Computed properties of AgRhSe2 (R-3m)

This crystal was derived from LiRhSe2 (R-3m) by replacing Li by Ag.

Method
VASP relaxed the cell in r2SCAN, with PBE PAW potentials (Se, Rh_pv, Ag), a 520 eV cutoff, Gaussian smearing of 0.1 eV. That geometry also served for the hybrid HSE06 (VASP). A copy was also relaxed with PBEsol (VASP) and the machine-learned potential PET-OMAD-S.

Computing times, on virtual CPUs of a shared AMD EPYC server
Method | k-points | One run
r2SCAN (VASP) | 11×11×11 | not given
PBEsol (VASP) | 11×11×11 | not given
rSCAN (VASP) | 11×11×11 | not given
MS0 (VASP) | 11×11×11 | not given
HSE06 (VASP) | 6×6×6 | not given
HSEsol (VASP) | 6×6×6 | not given
PET-OMAD-S | n/a | under 1 s on 1 CPU
PBEsol+DMFT (w2dynamics) | 12×12×12 | 8.8 min on 8 CPUs
One run is the wall time to compute the 4-atom cell from scratch, at fixed geometry with those k-points, plus any analysis of its bands, orbitals and charges, which differs between methods. DMFT's k-points and times are for primitive cells, which can have fewer atoms, and one run covers its bands and all the iterations of its loop.

A machine-learned potential finds that this structure, once disturbed, distorts and gains at least 93 meV per atom. Optical values are for the mean permittivity over polarisations, from direct transitions, broadened by 0.1 eV or more, and lack excitons, local fields and phonons. They have a k-mesh of their own (20×20×20), which can leave them a few per cent off. The onset of absorption is not the band gap. In tests on known crystals, it was typically 23% too low in PBEsol and 8% too low in r2SCAN. Free electrons have Gaussian fillings of 0.2 eV here, and an assumed damping of 0.1 eV. In tests on known metals, the reflectance of orange or red light was typically 5 points off, but up to 30 in coloured ones such as copper and gold.

Structure
data_AgRhSe2
_symmetry_space_group_name_H-M 'R-3m'
_symmetry_Int_Tables_number 166
_cell_length_a 3.679
_cell_length_b 3.679
_cell_length_c 19.9
_cell_angle_alpha 90
_cell_angle_beta 90
_cell_angle_gamma 120
loop_
_atom_site_label
_atom_site_fract_x
_atom_site_fract_y
_atom_site_fract_z
Ag1 0 0 0
Se1 0 0 0.2342
Rh1 0 0 0.5

Stability
At 0 K, PBEsol finds no imaginary vibration at the zone centre, though PET-OMAD-S finds a vibration that is very soft or unstable.

Properties
Band gap (eV): r2SCAN gives 0.02, HSE06 gives 0.43, PBEsol gives 0.00
Formation energy (eV/atom): r2SCAN gives −0.301, PBEsol gives −0.196, PET-OMAD-S gives −0.199
Volume per atom (Å³): r2SCAN gives 19.44, PBEsol gives 18.65, PET-OMAD-S gives 18.65
Onset of strong absorption (10 per μm), in eV: r2SCAN gives 0.72
Reflectance at 589 nm (%): r2SCAN gives 50.3, PBEsol gives 54.9
Refractive index at 589 nm: r2SCAN gives 3.61, PBEsol gives 3.36

Dynamical mean-field theory (PBEsol+DMFT in w2dynamics; U = 4.5 eV and J = 0.67 eV on Rh d; a static U of 3 eV on Se p) describes the paramagnet at 600 K. Such results depend on U and J, and some true Mott insulators stay metals. The paramagnet is a Fermi liquid. It has a mass enhancement of 1.0 and no large unscreened d moment.